Relaxed structures: Ba2Pd2SeS3

The Se and S atoms of Ba2Pd2SeS3 were arranged in different patterns on the sites that they share. All patterns used one cell of 16 atoms with 8 of these sites, and the atoms and the lattice relaxed.

Ba2Pd2SeS3 (Pm), relaxed in HSE06 (VASP):
{"group": "Pm", "cell": {"a": 6.334, "b": 5.742, "c": 6.431, "beta": 114.54}, "sites": [["Ba", "1a", 0.3445, 0, 0.6468], ["Ba", "1b", 0.6523, 0.5, 0.3521], ["Pd", "2c", 0.0059, 0.2485, 0.002], ["S", "1a", 0.3314, 0, 0.1409], ["S", "1a", 0.8633, 0, 0.6804], ["S", "1b", 0.1405, 0.5, 0.3196], ["Se", "1b", 0.6562, 0.5, 0.8562]]}

Ba2Pd2SeS3 (Ima2), relaxed in PBEsol (VASP):
{"group": "Ima2", "cell": {"a": 11.255, "b": 6.775, "c": 10.668}, "sites": [["Ba", "4a", 0, 0, 0.2741], ["Ba", "4b", 0.25, 0.0175, 0.9728], ["Pd", "8c", 0.1244, 0.0016, 0.6203], ["S", "4b", 0.25, 0.233, 0.7153], ["S", "8c", 0.0008, 0.7367, 0.027], ["Se", "4b", 0.25, 0.7486, 0.2243]]}

Ba2Pd2SeS3 (Ima2), relaxed in HSE06 (VASP):
{"group": "Ima2", "cell": {"a": 11.514, "b": 6.912, "c": 10.717}, "sites": [["Ba", "4a", 0, 0, 0.2741], ["Ba", "4b", 0.25, 0.0181, 0.9721], ["Pd", "8c", 0.1242, 0.502, 0.1207], ["S", "4b", 0.25, 0.2252, 0.7119], ["S", "8c", 0.0021, 0.2318, 0.5296], ["Se", "4b", 0.25, 0.7474, 0.2223]]}

Ba2Pd2SeS3 (P-1), relaxed in PBEsol (VASP):
{"group": "P-1", "cell": {"a": 6.765, "b": 8.374, "c": 8.392, "alpha": 78.92, "beta": 68.74, "gamma": 67.17}, "sites": [["Ba", "2i", 0.1054, 0.0329, 0.7329], ["Ba", "2i", 0.3523, 0.486, 0.7917], ["Pd", "1d", 0.5, 0, 0], ["Pd", "1g", 0, 0.5, 0.5], ["Pd", "2i", 0.2582, 0.251, 0.2454], ["S", "2i", 0.0891, 0.726, 0.5476], ["S", "2i", 0.1437, 0.2165, 0.025], ["S", "2i", 0.3882, 0.7784, 0.9686], ["Se", "2i", 0.377, 0.2774, 0.482]]}

Ba2Pd2SeS3 (C2), relaxed in PBEsol (VASP):
{"group": "C2", "cell": {"a": 15.498, "b": 6.768, "c": 10.675, "beta": 133.49}, "sites": [["Ba", "4c", 0.1177, 0.2617, 0.7664], ["Ba", "4c", 0.1316, 0.7447, 0.2841], ["Pd", "2a", 0, 0.2622, 0], ["Pd", "2b", 0, 0.758, 0.5], ["Pd", "4c", 0.249, 0.7597, 0.7482], ["S", "4c", 0.1236, 0.9936, 0.5272], ["S", "4c", 0.1246, 0.5215, 0.5304], ["S", "4c", 0.1267, 0.492, 0.0325], ["Se", "4c", 0.1252, 0.0073, 0.0245]]}

Ba2Pd2SeS3 (C2), relaxed in HSE06 (VASP):
{"group": "C2", "cell": {"a": 15.719, "b": 6.904, "c": 10.727, "beta": 133.0}, "sites": [["Ba", "4c", 0.118, 0.2361, 0.4691], ["Ba", "4c", 0.1304, 0.7533, 0.9777], ["Pd", "2a", 0, 0.2435, 0], ["Pd", "2b", 0, 0.7394, 0.5], ["Pd", "4c", 0.2487, 0.7414, 0.7493], ["S", "4c", 0.1229, 0.9729, 0.7153], ["S", "4c", 0.1249, 0.5091, 0.7183], ["S", "4c", 0.1249, 0.0154, 0.2151], ["Se", "4c", 0.127, 0.4898, 0.2265]]}
